Computed properties of Zr2PtRuSi2 (Pmn21)

This crystal was built from Zr2PtPdSi2 (Pmn21; itself made from HfPtSi by substitution) by replacing Pd by Ru.

Method
r2SCAN: meta-GGA DFT (VASP), gave the structure
PET-OMAD-S: machine-learned potential, relaxed for itself

Computing times, on virtual CPUs of a shared Intel Xeon server
Method | k-points | One run
r2SCAN (VASP) | 9×5×5 | 4.6 min on 2 CPUs
PET-OMAD-S | n/a | under 1 s on 1 CPU
One run is the wall time to compute the 12-atom cell from scratch, at fixed geometry with those k-points, plus any analysis of its bands, orbitals and charges, which differs between methods.

The thermal expansion is from quasi-harmonic theory to first order, for the perfect crystal. Against 74 measured crystals, r2SCAN's mean coefficient was typically 10% off, and one time in ten 30% or more. PBEsol's was no worse, at 9% and 21%. The phonons were computed in supercells, with k-meshes of their own and a smearing of 0.3 eV. The learned potential's expansion is only a rough guide: typically 10% off PBEsol's, and at times a third or more. A metal's electrons add a small part, which the learned potential leaves out. The heat capacity is that of harmonic phonons and any free electrons at the static lattice, with the work of expansion. Against 65 measured crystals, the heat capacity in r2SCAN or PBEsol was typically 1.5% off, and one time in ten 5% or more.

Properties
Property | Method and value
Formation energy (eV/atom) | r2SCAN gives −1.116, PET-OMAD-S gives −1.109
Volume per atom (Å³) | r2SCAN gives 16.20, PET-OMAD-S gives 15.89
Mean linear thermal expansion coefficient at 300 K (10⁻⁶/K) | r2SCAN gives 7.54, PET-OMAD-S gives 8.00
Heat capacity at constant pressure at 300 K (J/(K·mol of atoms)) | r2SCAN gives 23.2, PET-OMAD-S gives 22.9

It has no band gap in r2SCAN, and the states at the Fermi level are mainly Zr d and Ru d.

Stability
At 0 K, r2SCAN finds no imaginary vibration at the zone centre.

Structure
The crystal is orthorhombic (Pmn21). Its primitive cell in POSCAR format:
Zr2PtRuSi2
1.0
3.9455 0 0
0 6.607 0
0 0 7.4559
Si Zr Ru Pt
4 4 2 2
Direct
0.5 0.473 0.8835
0.5 0.9757 0.6177
0 0.0243 0.1177
0 0.527 0.3835
0 0.2757 0.6827
0.5 0.7243 0.1827
0 0.7601 0.8152
0.5 0.2399 0.3152
0.5 0.605 0.5669
0 0.395 0.0669
0.5 0.097 0.9341
0 0.903 0.4341